Relaxed structures: ZrNI

In ZrNI, every I atom was replaced by Cl or Br. Each began in the structure of ZrNI, and the atoms and the lattice relaxed within its symmetry.

ZrNI (Pmmn), relaxed in PBE+D3(BJ) (VASP):
{"group": "Pmmn", "origin": 2, "cell": {"a": 3.734, "b": 4.101, "c": 9.367}, "sites": [["I", "2a", 0.25, 0.25, 0.6636], ["N", "2a", 0.25, 0.25, 0.0258], ["Zr", "2b", 0.25, 0.75, 0.0912]]}

ZrNI (Pmmn), relaxed in rVV10 (Quantum ESPRESSO):
{"group": "Pmmn", "origin": 2, "cell": {"a": 3.783, "b": 4.142, "c": 9.432}, "sites": [["I", "2a", 0.25, 0.25, 0.6621], ["N", "2a", 0.25, 0.25, 0.0257], ["Zr", "2b", 0.25, 0.75, 0.0912]]}

ZrNI (Pmmn), relaxed in vdW-DF2 (SIESTA):
{"group": "Pmmn", "origin": 2, "cell": {"a": 3.847, "b": 4.206, "c": 9.77}, "sites": [["I", "2a", 0.25, 0.25, 0.6696], ["N", "2a", 0.25, 0.25, 0.0249], ["Zr", "2b", 0.25, 0.75, 0.0892]]}

ZrNCl (Pmmn), relaxed in PBE+D3(BJ) (VASP):
{"group": "Pmmn", "origin": 2, "cell": {"a": 3.529, "b": 4.124, "c": 8.058}, "sites": [["Cl", "2a", 0.25, 0.25, 0.6504], ["N", "2a", 0.25, 0.25, 0.0399], ["Zr", "2b", 0.25, 0.75, 0.1112]]}

ZrNCl (Pmmn), relaxed in rVV10 (Quantum ESPRESSO):
{"group": "Pmmn", "origin": 2, "cell": {"a": 3.569, "b": 4.165, "c": 8.006}, "sites": [["Cl", "2a", 0.25, 0.25, 0.6453], ["N", "2a", 0.25, 0.25, 0.0406], ["Zr", "2b", 0.25, 0.75, 0.1127]]}

ZrNCl (Pmmn), relaxed in vdW-DF2 (SIESTA):
{"group": "Pmmn", "origin": 2, "cell": {"a": 3.626, "b": 4.222, "c": 8.233}, "sites": [["Cl", "2a", 0.25, 0.25, 0.6506], ["N", "2a", 0.25, 0.25, 0.0393], ["Zr", "2b", 0.25, 0.75, 0.1111]]}

ZrNBr (Pmmn), relaxed in PBE+D3(BJ) (VASP):
{"group": "Pmmn", "origin": 2, "cell": {"a": 3.603, "b": 4.109, "c": 8.666}, "sites": [["Br", "2a", 0.25, 0.25, 0.6573], ["N", "2a", 0.25, 0.25, 0.033], ["Zr", "2b", 0.25, 0.75, 0.102]]}

ZrNBr (Pmmn), relaxed in rVV10 (Quantum ESPRESSO):
{"group": "Pmmn", "origin": 2, "cell": {"a": 3.646, "b": 4.148, "c": 8.642}, "sites": [["Br", "2a", 0.25, 0.25, 0.6529], ["N", "2a", 0.25, 0.25, 0.0333], ["Zr", "2b", 0.25, 0.75, 0.103]]}

ZrNBr (Pmmn), relaxed in vdW-DF2 (SIESTA):
{"group": "Pmmn", "origin": 2, "cell": {"a": 3.707, "b": 4.21, "c": 8.913}, "sites": [["Br", "2a", 0.25, 0.25, 0.6592], ["N", "2a", 0.25, 0.25, 0.0323], ["Zr", "2b", 0.25, 0.75, 0.101]]}

ZrNBr (Pmmn), held on the lattice of ZrNI, relaxed in PBE+D3(BJ) (VASP):
{"group": "Pmmn", "origin": 2, "cell": {"a": 3.734, "b": 4.101, "c": 9.367}, "sites": [["Br", "2a", 0.25, 0.25, 0.6853], ["N", "2a", 0.25, 0.25, 0.0265], ["Zr", "2b", 0.25, 0.75, 0.0929]]}

ZrNBr (Pmmn), held on the lattice of ZrNI, relaxed in rVV10 (Quantum ESPRESSO):
{"group": "Pmmn", "origin": 2, "cell": {"a": 3.783, "b": 4.142, "c": 9.433}, "sites": [["Br", "2a", 0.25, 0.25, 0.6841], ["N", "2a", 0.25, 0.25, 0.0266], ["Zr", "2b", 0.25, 0.75, 0.0929]]}

ZrNBr (Pmmn), held on the lattice of ZrNI, relaxed in vdW-DF2 (SIESTA):
{"group": "Pmmn", "origin": 2, "cell": {"a": 3.847, "b": 4.206, "c": 9.772}, "sites": [["Br", "2a", 0.25, 0.25, 0.6904], ["N", "2a", 0.25, 0.25, 0.0257], ["Zr", "2b", 0.25, 0.75, 0.091]]}
